Relaxed structures: Mg2SnSiN4

In Mg2SnSiN4, one Mg atom in 8 (site 2 of 2) was replaced by Cu or Bi. All runs used one cell of 32 atoms, in which the atoms and the lattice relaxed.

Cu substituting for Mg (site 2 of 2) in Mg2SnSiN4 (I-4), 1 in 8, spin-polarized, relaxed in PBE (VASP):
{"group": "I-4", "cell": {"a": 6.7, "c": 17.68}, "sites": [["Cu", "2d", 0, 0.5, 0.75], ["Mg", "2a", 0, 0, 0], ["Mg", "2b", 0, 0, 0.5], ["Mg", "2c", 0, 0.5, 0.25], ["Mg", "8g", 0.2476, 0.2516, 0.874], ["N", "8g", 0.0002, 0.7817, 0.6964], ["N", "8g", 0.0003, 0.7182, 0.9445], ["N", "8g", 0.0004, 0.7205, 0.4428], ["N", "8g", 0.001, 0.22, 0.1928], ["Si", "4e", 0, 0, 0.2474], ["Si", "4f", 0, 0.5, 0.0012], ["Sn", "8g", 0.2472, 0.2522, 0.6257]]}

Bi substituting for Mg (site 2 of 2) in Mg2SnSiN4 (I-4), 1 in 8, relaxed in PBE (VASP):
{"group": "I-4", "cell": {"a": 6.857, "c": 17.659}, "sites": [["Bi", "2d", 0, 0.5, 0.75], ["Mg", "2a", 0, 0, 0], ["Mg", "2b", 0, 0, 0.5], ["Mg", "2c", 0, 0.5, 0.25], ["Mg", "8g", 0.2474, 0.7486, 0.122], ["N", "8g", 0.0005, 0.217, 0.1937], ["N", "8g", 0.0008, 0.1942, 0.6856], ["N", "8g", 0.0015, 0.7192, 0.9448], ["N", "8g", 0.002, 0.7161, 0.4457], ["Si", "4e", 0, 0, 0.2497], ["Si", "4f", 0, 0.5, 0.5008], ["Sn", "8g", 0.2458, 0.2504, 0.1225]]}
